Orthorhombic TaMoRu2Si2 from first principles

TaMoRu2Si2 was modelled from MoRuGe (P-6m2) by replacing Ge by Si, then making a 1 + 1 superlattice of Mo and Ta (10-10) planes (on the ordered crystal's own axes).

Method
The geometry is from r2SCAN (VASP, 450 eV cutoff) under symmetry constraints. Single-point runs followed with the hybrid HSE06 (VASP) and RPA@r2SCAN (VASP). Values from PBEsol (VASP) follow a separate relaxation.

Computing times, on virtual CPUs of a shared Intel Xeon server
Method | k-points | One run
r2SCAN (VASP) | 12×8×5 | not given
r2SCAN (GPAW) | 12×8×5 | 2.1 min on 6 CPUs
PBEsol (VASP) | 12×8×5 | not given
TPSS (Quantum ESPRESSO) | 12×8×5 | not given
mBEEF (VASP) | 12×8×5 | not given
HSE06 (VASP) | 12×8×6 | not given
RPA@r2SCAN (VASP) | n/a | not given
PBEsol+DMFT (w2dynamics) | 14×10×6 | not given
One run is the wall time to compute the 6-atom cell from scratch, at fixed geometry with those k-points, plus any analysis of its bands, orbitals and charges, which differs between methods. HSE06 (VASP) takes its exact exchange from every second k-point along each axis. The RPA's time for a cell covers about twenty starts of its program, on the primitive cell and several k-meshes, which count as one run. DMFT's k-points and times are for primitive cells, which can have fewer atoms, and one run covers its bands and all the iterations of its loop.

The RPA's numerical error is about 5 meV per atom in a crystal with a clear gap and 15 in one without, or at times three times that, so it doesn't resolve smaller differences. HSE06 tends to make a metal's bands too wide and its moments too large, so a GGA is often nearer to measurement. The density of states is a broadened average over interpolated bands, and can be 20% or more from the value at the Fermi level itself.

Structure
The crystal is orthorhombic, Pmm2 (No. 25), with a = 2.851 Å, b = 4.170 Å, c = 7.221 Å. Its sites are Si 1c (1/2, 0, 0.337), 1d (1/2, 1/2, 0.830); Ta 1a (0, 0, 0.000); Mo 1b (0, 1/2, 0.500); Ru 1d (1/2, 1/2, 0.169), 1c (1/2, 0, 0.664).

Stability
At 0 K, the machine-learned potential PET-OMat-S finds no imaginary vibration in a supercell of 48 atoms.

Properties
Method | Formation energy (eV/atom) | Volume per atom (Å³) | Density of states within 0.4 eV of E_F (states/eV per atom)
r2SCAN | −0.434 | 14.31 | 0.48
HSE06 | n/a | n/a | 0.37
PBEsol | −0.479 | 14.12 | 0.50
RPA@r2SCAN | −0.407 | n/a | n/a

It has no band gap in r2SCAN, and the states at the Fermi level are mainly Ru d and Mo d. It has none in HSE06 either. Dynamical mean-field theory (PBEsol+DMFT in w2dynamics; U = 3.2 eV and J = 0.53 eV on Mo d; U = 4.7 eV and J = 0.62 eV on Ru d) describes the paramagnet at 600 K. Such results depend on U and J. The paramagnet is a Fermi liquid. It has a mass enhancement of 1.1 and no large unscreened d moment.